Relaxed structures: ScTlS2

Biaxial strain was applied to ScTlS2 in the (10-10) plane. Positive strain is tensile. Indices refer to the conventional cell of the ordered crystal (P63/mmc). The atoms and the rest of the lattice relaxed, so that the only stress is the imposed one.

ScTlS2 (P63/mmc), relaxed in PBE (VASP):
{"group": "P6_3/mmc", "cell": {"a": 3.805, "c": 15.007}, "sites": [["S", "4f", "1/3", "2/3", 0.5943], ["Sc", "2a", 0, 0, 0], ["Tl", "2c", "1/3", "2/3", 0.25]]}

ScTlS2 (P63/mmc), relaxed in TPSS (VASP):
{"group": "P6_3/mmc", "cell": {"a": 3.777, "c": 14.985}, "sites": [["S", "4f", "1/3", "2/3", 0.5951], ["Sc", "2a", 0, 0, 0], ["Tl", "2c", "1/3", "2/3", 0.25]]}

ScTlS2 (P63/mmc), -1.2% biaxial strain in the (10-10) plane, relaxed in PBE (VASP):
{"group": "Cmcm", "cell": {"a": 3.76, "b": 6.645, "c": 14.827}, "sites": [["S", "8f", 0, 0.3323, 0.095], ["Sc", "4a", 0, 0, 0], ["Tl", "4c", 0, 0.3358, 0.75]]}

ScTlS2 (P63/mmc), -1.2% biaxial strain in the (10-10) plane, relaxed in TPSS (VASP):
{"group": "Cmcm", "cell": {"a": 3.732, "b": 6.597, "c": 14.805}, "sites": [["S", "8f", 0, 0.3321, 0.0957], ["Sc", "4a", 0, 0, 0], ["Tl", "4c", 0, 0.3365, 0.75]]}

ScTlS2 (P63/mmc), +1.2% biaxial strain in the (10-10) plane, relaxed in PBE (VASP):
{"group": "Cmcm", "cell": {"a": 3.851, "b": 6.542, "c": 15.187}, "sites": [["S", "8f", 0, 0.3343, 0.0936], ["Sc", "4a", 0, 0, 0], ["Tl", "4c", 0, 0.3314, 0.75]]}

ScTlS2 (P63/mmc), +1.2% biaxial strain in the (10-10) plane, relaxed in TPSS (VASP):
{"group": "Cmcm", "cell": {"a": 3.822, "b": 6.492, "c": 15.165}, "sites": [["S", "8f", 0, 0.3345, 0.0944], ["Sc", "4a", 0, 0, 0], ["Tl", "4c", 0, 0.3307, 0.75]]}

ScTlS2 (P63/mmc), +2.4% biaxial strain in the (10-10) plane, relaxed in PBE (VASP):
{"group": "Cmcm", "cell": {"a": 3.897, "b": 6.495, "c": 15.367}, "sites": [["S", "8f", 0, 0.3352, 0.0929], ["Sc", "4a", 0, 0, 0], ["Tl", "4c", 0, 0.3302, 0.75]]}

ScTlS2 (P63/mmc), +2.4% biaxial strain in the (10-10) plane, relaxed in TPSS (VASP):
{"group": "Cmcm", "cell": {"a": 3.868, "b": 6.445, "c": 15.345}, "sites": [["S", "8f", 0, 0.3357, 0.0937], ["Sc", "4a", 0, 0, 0], ["Tl", "4c", 0, 0.3283, 0.75]]}

ScTlS2 (P63/mmc), +2.4% biaxial strain in the (10-10) plane, other dimensions held, relaxed in PBE (VASP):
{"group": "Cmcm", "cell": {"a": 3.897, "b": 6.591, "c": 15.367}, "sites": [["S", "8f", 0, 0.3343, 0.0923], ["Sc", "4a", 0, 0, 0], ["Tl", "4c", 0, 0.3321, 0.75]]}

ScTlS2 (P63/mmc), +2.4% biaxial strain in the (10-10) plane, other dimensions held, relaxed in TPSS (VASP):
{"group": "Cmcm", "cell": {"a": 3.868, "b": 6.542, "c": 15.345}, "sites": [["S", "8f", 0, 0.3346, 0.0932], ["Sc", "4a", 0, 0, 0], ["Tl", "4c", 0, 0.3311, 0.75]]}
